Rb3NbO4 (I4/mmm)

This crystal was derived from Li3NbO4 (I4/mmm) by replacing Li by Rb.

Quantum ESPRESSO relaxed the cell in PBEsol, with GBRV 1.5 ultrasoft PBEsol pseudopotentials, cutoffs of 45 Ry for the orbitals and 360 Ry for the density, and Gaussian smearing of 0.02 eV. A copy was also relaxed with the hybrid HSE06 (VASP) and the machine-learned potential MACE-MPA-0.

Computing times, on virtual CPUs of a shared AMD EPYC server
Method | k-points | One run
PBEsol (Quantum ESPRESSO) | 6×6×6 | 4.4 min on 2 CPUs
r2SCAN (VASP) | 6×6×6 | not given
TASK (VASP) | 6×6×6 | not given
Hartree-Fock (VASP) | 4×4×4 | not given
HSE06 (VASP) | 4×4×4 | not given
MACE-MPA-0 | n/a | under 1 s on 1 CPU
One run is the wall time to compute the 8-atom cell from scratch, at fixed geometry with those k-points, plus any analysis of its bands, orbitals and charges, which differs between methods. Semilocal runs correct the energies, forces and stresses of HSE06 (VASP) for a coarse k-mesh, and a single run's time leaves them out.

An atom moved by 0.9 Å as the cell relaxed, so its bonds may not be those that it was built with. A machine-learned potential finds that this structure, once disturbed, distorts and gains at least 585 meV per atom. The HSE06 k-mesh is coarse, which can put its gap about 0.05 eV off.

data_Rb3NbO4
_symmetry_space_group_name_H-M 'I4/mmm'
_symmetry_Int_Tables_number 139
_cell_length_a 4.861
_cell_length_b 4.861
_cell_length_c 12.151
_cell_angle_alpha 90
_cell_angle_beta 90
_cell_angle_gamma 90
loop_
_atom_site_label
_atom_site_fract_x
_atom_site_fract_y
_atom_site_fract_z
Rb1 0 0 0
Rb2 0 0.5 0.25
O1 0 0.5 0
O2 0 0 0.3464
Nb1 0 0 0.5

Property | Method and value
Band gap (eV) | PBEsol gives 0.10, HSE06 gives 1.04
Formation energy (eV/atom) | PBEsol gives −1.629, HSE06 gives −1.555, MACE-MPA-0 gives −1.663
Volume per atom (Å³) | PBEsol gives 17.94, HSE06 gives 18.42, MACE-MPA-0 gives 18.86
Bulk modulus (GPa) | MACE-MPA-0 gives 67
Shear modulus (GPa) | MACE-MPA-0 gives 31
Debye temperature from elasticity (K) | MACE-MPA-0 gives 328

The PBEsol gap is so narrow that the bands may be crossed or inverted. Hartree-Fock typically makes a semiconductor's gap 5.9 eV too wide. Hartree-Fock in the program VASP disagrees on the band gap, giving 8.91 eV.

At 0 K, PBEsol finds it unstable, with imaginary vibration at the zone centre (down to 634i cm⁻¹).